Relaxed structures: TiWCS

One point defect at a time was put into TiWCS: S vacancy (next to 6 W); W vacancy. The perfect cell has 32 atoms. Its lattice was held, and the atoms relaxed.

A neutral S vacancy (next to 6 W) in TiWCS (P-6m2), 32-atom cell, relaxed in PBEsol (VASP):
{"group": "P-6m2", "cell": {"a": 6.334, "c": 11.359}, "sites": [["C", "2i", "2/3", "1/3", 0.2559], ["C", "6n", 0.1639, 0.3278, 0.2502], ["S", "1d", "1/3", "2/3", 0.5], ["S", "3j", 0.0049, 0.5025, 0], ["S", "3k", 0.3327, 0.1664, 0.5], ["Ti", "2g", 0, 0, 0.3473], ["Ti", "6n", 0.0016, 0.5008, 0.3512], ["W", "2h", "1/3", "2/3", 0.1632], ["W", "6n", 0.3437, 0.1719, 0.1563]]}

A neutral W vacancy in TiWCS (P-6m2), 32-atom cell, relaxed in PBEsol (VASP):
{"group": "P3m1", "cell": {"a": 6.334, "c": 11.359}, "sites": [["C", "1b", "1/3", "2/3", 0.2457], ["C", "1b", "1/3", "2/3", 0.7329], ["C", "3d", 0.3308, 0.1654, 0.2511], ["C", "3d", 0.3355, 0.1677, 0.7508], ["S", "1a", 0, 0, 0.4976], ["S", "1c", "2/3", "1/3", 0.996], ["S", "3d", 0.1655, 0.3309, 0.0011], ["S", "3d", 0.5001, 0.0001, 0.5], ["Ti", "1c", "2/3", "1/3", 0.3574], ["Ti", "1c", "2/3", "1/3", 0.6562], ["Ti", "3d", 0.1638, 0.3277, 0.6489], ["Ti", "3d", 0.164, 0.328, 0.3448], ["W", "1a", 0, 0, 0.8457], ["W", "3d", 0.0237, 0.5118, 0.8443], ["W", "3d", 0.5069, 0.0138, 0.1615]]}
